CaNi3Cr4O12 (Im-3)

The starting structure is that of SrFe4Cu3O12 (R-3), with Fe replaced by Cr, Sr replaced by Ca, and Cu replaced by Ni.

Method
VASP relaxed the atoms and the lattice in PBE+U, with PBE PAW potentials (O, Ca_pv, Cr_pv, Ni_pv), a 520 eV cutoff, Gaussian smearing of 0.05 eV, U = 3.7 eV on Cr d, U = 6.2 eV on Ni d and 5×5×5 k-points along the computed cell's own vectors. r2SCAN was run once at that geometry, with no U, from the same starting spins. Its potential for Cr has the 3p shell in the core. The spins are collinear and spin–orbit coupling is left out, so no moment has an orbital part. An atom's moment is the part within a sphere round it, so the atoms' moments needn't add up to the cell's. In a test, such moments on V to Ni lay typically 0.2 to 0.4 μB from measured ordered moments. In a test, a search of spin orders like the one below ended with antiparallel spins for three in four known antiferromagnets, and with parallel ones for seven in eight ferromagnets.

Computing times, on virtual CPUs of a shared server
Method | k-points | Work | Runs | Total CPU time
PBE+U (VASP) | 5×5×5 | 1 cell of 20 atoms, relaxed | 22 | 31 h
r2SCAN (VASP) | 5×5×5 | 1 cell of 20 atoms, fixed geometry | 1 | 22 min
A total includes any relaxation, mostly from another method's geometry, and further runs for band edges, spin states, other properties or references, whose cells and meshes can differ.

In a metal, r2SCAN tends to overstate moments. The PBE+U formation energy is against the pure elements, each relaxed by the same method but with no U on Cr or Ni. It includes the fitted corrections of Wang et al. (2021) that the Materials Project uses: −0.687 eV for each O, −1.999 eV for each Cr and −2.541 eV for each Ni. In a test on known compounds, such values lay typically 0.05 eV per atom from measured enthalpies, and over 0.18 in one case of ten. It doesn't show whether the crystal is stable against other compounds.

Results
Net spin moment of the 20-atom cell: PBE+U gives 14.00 μB, r2SCAN gives 13.98 μB
Formation energy: PBE+U gives −1.888 eV/atom
Volume: PBE+U gives 10.05 Å³ per atom

In PBE+U the state given has parallel spins, and no gap or one of under 0.1 eV. Its spins started with sizes of 4 μB on Cr and 3 μB on Ni. The crystal was first relaxed from a start with parallel spins, and two other patterns of signs were then tried at that geometry. The first state is the one given. The nearest other had antiparallel spins that don't cancel, with a net moment of 1.09 μB for this cell, and lay 38 meV per atom of Cr or Ni above it. An order that wasn't tried may lie lower. The relaxation kept the symmetry of the atoms and their starting spins. Any distortions of under 0.02 Å were then averaged out. The crystal started in the space group R-3 and ended in Im-3.

Structure
The crystal is cubic, Im-3 (No. 204), with a = 7.381 Å. These and the sites are of the conventional cell, and the computed one has 20 atoms.

Element | Site | Position | Spin moment in PBE+U (μB) | Spin moment in r2SCAN (μB)
O | 24g | 0, 0.1750, 0.3110 | −0.12 | −0.01
Ca | 2a | 0, 0, 0 | 0.01 | 0.01
Cr | 8c | 1/4, 1/4, 1/4 | 2.74 | 2.58
Ni | 6b | 0, 0, 1/2 | 1.39 | 1.12